Relaxed structures: BaZn2GaP

One point defect at a time was put into BaZn2GaP: P vacancy; Ga-on-Zn antisite. The perfect cell has 25 atoms. Its lattice was held, and the atoms relaxed.

BaZn2GaP (I4mm), relaxed in r2SCAN (VASP):
{"group": "I4mm", "cell": {"a": 4.529, "c": 10.201}, "sites": [["Ba", "2a", 0, 0, 0.9998], ["Ga", "2a", 0, 0, 0.3628], ["P", "2a", 0, 0, 0.6039], ["Zn", "4b", 0, 0.5, 0.2493]]}

BaZn2GaP (I4mm), relaxed in PBEsol (VASP):
{"group": "I4mm", "cell": {"a": 4.478, "c": 10.046}, "sites": [["Ba", "2a", 0, 0, 0.9998], ["Ga", "2a", 0, 0, 0.3641], ["P", "2a", 0, 0, 0.6062], ["Zn", "4b", 0, 0.5, 0.2475]]}

A neutral P vacancy in BaZn2GaP (I4mm), 25-atom cell, relaxed in r2SCAN (VASP):
{"group": "I4", "cell": {"a": 10.126, "c": 10.201}, "sites": [["Ba", "2a", 0, 0, 0.9689], ["Ba", "8c", 0.0974, 0.2982, 0.5109], ["Ga", "2a", 0, 0, 0.3914], ["Ga", "8c", 0.1065, 0.3007, 0.855], ["P", "8c", 0.0973, 0.2954, 0.0972], ["Zn", "4b", 0, 0.5, 0.2529], ["Zn", "8c", 0.0936, 0.8186, 0.2472], ["Zn", "8c", 0.1142, 0.7659, 0.7531]]}

A neutral P vacancy in BaZn2GaP (I4mm), 25-atom cell, relaxed in PBEsol (VASP):
{"group": "I4", "cell": {"a": 10.012, "c": 10.046}, "sites": [["Ba", "2a", 0, 0, 0.9708], ["Ba", "8c", 0.099, 0.3003, 0.509], ["Ga", "2a", 0, 0, 0.3991], ["Ga", "8c", 0.1072, 0.3013, 0.8567], ["P", "8c", 0.0965, 0.2955, 0.0998], ["Zn", "4b", 0, 0.5, 0.2494], ["Zn", "8c", 0.0939, 0.8193, 0.2471], ["Zn", "8c", 0.1106, 0.7718, 0.7502]]}

A neutral Ga-on-Zn antisite in BaZn2GaP (I4mm), 25-atom cell, relaxed in r2SCAN (VASP):
25
Lattice="6.793 2.2643 5.1005 2.2643 -6.793 5.1005 2.2643 -6.793 -5.1005" pbc="T T T"
Zn 4.5 -6.836 -2.555
Zn 2.215 -4.535 -2.561
Ba 4.529 -9.057 0.025
Ba 4.51 -4.537 -0.018
P 6.807 -6.761 1.046
P 6.779 -2.296 1.046
P 6.755 -11.322 1.082
P 2.303 -6.792 1.082
P 2.264 -2.264 1.064
Zn 6.779 -9.008 2.548
Zn 4.578 -6.787 2.54
Zn 9.047 -6.76 2.537
Zn 2.293 -4.486 2.545
Zn 6.793 -4.529 2.547
Zn 4.539 -2.298 2.537
Ga 4.529 -9.057 3.698
Ga 9.063 -9.026 3.677
Ga 4.541 -4.535 3.715
Ga 9.045 -4.522 3.715
Ga 4.523 -0.031 3.677
Ba 2.283 -6.785 5.082
Ba 6.795 -6.794 5.133
Ba 6.791 -2.263 5.133
Zn 9.072 -6.842 7.649
Ga 6.793 -4.529 7.585

A neutral Ga-on-Zn antisite in BaZn2GaP (I4mm), 25-atom cell, relaxed in PBEsol (VASP):
25
Lattice="6.7165 2.2388 5.023 2.2388 -6.7165 5.023 2.2388 -6.7165 -5.023" pbc="T T T"
Zn 4.449 -6.753 -2.534
Zn 2.187 -4.484 -2.54
Ba 4.478 -8.955 0.018
Ba 4.462 -4.485 -0.022
P 6.668 -11.194 1.088
P 2.287 -6.716 1.088
P 6.734 -6.687 1.054
P 6.699 -2.269 1.054
P 2.239 -2.239 1.065
Zn 6.704 -8.911 2.492
Zn 4.529 -6.71 2.483
Zn 8.951 -6.684 2.48
Zn 6.716 -4.478 2.492
Zn 2.267 -4.442 2.489
Zn 4.482 -2.271 2.48
Ga 8.962 -8.921 3.639
Ga 4.471 -0.035 3.639
Ga 4.478 -8.955 3.653
Ga 4.49 -4.485 3.674
Ga 8.943 -4.47 3.674
Ba 2.255 -6.709 5.001
Ba 6.717 -6.717 5.05
Ba 6.716 -2.238 5.05
Zn 8.967 -6.76 7.515
Ga 6.716 -4.478 7.466
